Relaxed structures: HfAgF6

In HfAgF6, every Hf atom was replaced by Ti or Zr. Each began in the structure of HfAgF6, and the atoms and the lattice relaxed within its symmetry.

HfAgF6 (Fm-3m), unstable to distortion according to a learned potential, relaxed in PBEsol (VASP):
{"group": "Fm-3m", "cell": {"a": 8.348}, "sites": [["Ag", "4a", 0, 0, 0], ["F", "24e", 0, 0, 0.2623], ["Hf", "4b", 0, 0, 0.5]]}

HfAgF6 (Fm-3m), unstable to distortion according to a learned potential, relaxed in r2SCAN-L (VASP):
{"group": "Fm-3m", "cell": {"a": 8.39}, "sites": [["Ag", "4a", 0, 0, 0], ["F", "24e", 0, 0, 0.2628], ["Hf", "4b", 0, 0, 0.5]]}

TiAgF6 (Fm-3m), unstable to distortion according to a learned potential, relaxed in PBEsol (VASP):
{"group": "Fm-3m", "cell": {"a": 8.096}, "sites": [["Ag", "4a", 0, 0, 0], ["F", "24e", 0, 0, 0.269], ["Ti", "4b", 0, 0, 0.5]]}

TiAgF6 (Fm-3m), unstable to distortion according to a learned potential, relaxed in r2SCAN-L (VASP):
{"group": "Fm-3m", "cell": {"a": 8.137}, "sites": [["Ag", "4a", 0, 0, 0], ["F", "24e", 0, 0, 0.2697], ["Ti", "4b", 0, 0, 0.5]]}

ZrAgF6 (Fm-3m), unstable to distortion according to a learned potential, relaxed in r2SCAN-L (VASP):
{"group": "Fm-3m", "cell": {"a": 8.434}, "sites": [["Ag", "4a", 0, 0, 0], ["F", "24e", 0, 0, 0.2613], ["Zr", "4b", 0, 0, 0.5]]}

TiAgF6 (Fm-3m), held on the lattice of HfAgF6, relaxed in r2SCAN (VASP):
{"group": "Fm-3m", "cell": {"a": 8.366}, "sites": [["Ag", "4a", 0, 0, 0], ["F", "24e", 0, 0, 0.2732], ["Ti", "4b", 0, 0, 0.5]]}

TiAgF6 (Fm-3m), held on the lattice of HfAgF6, relaxed in PBEsol (VASP):
{"group": "Fm-3m", "cell": {"a": 8.348}, "sites": [["Ag", "4a", 0, 0, 0], ["F", "24e", 0, 0, 0.2731], ["Ti", "4b", 0, 0, 0.5]]}

TiAgF6 (Fm-3m), held on the lattice of HfAgF6, relaxed in r2SCAN-L (VASP):
{"group": "Fm-3m", "cell": {"a": 8.39}, "sites": [["Ag", "4a", 0, 0, 0], ["F", "24e", 0, 0, 0.2737], ["Ti", "4b", 0, 0, 0.5]]}
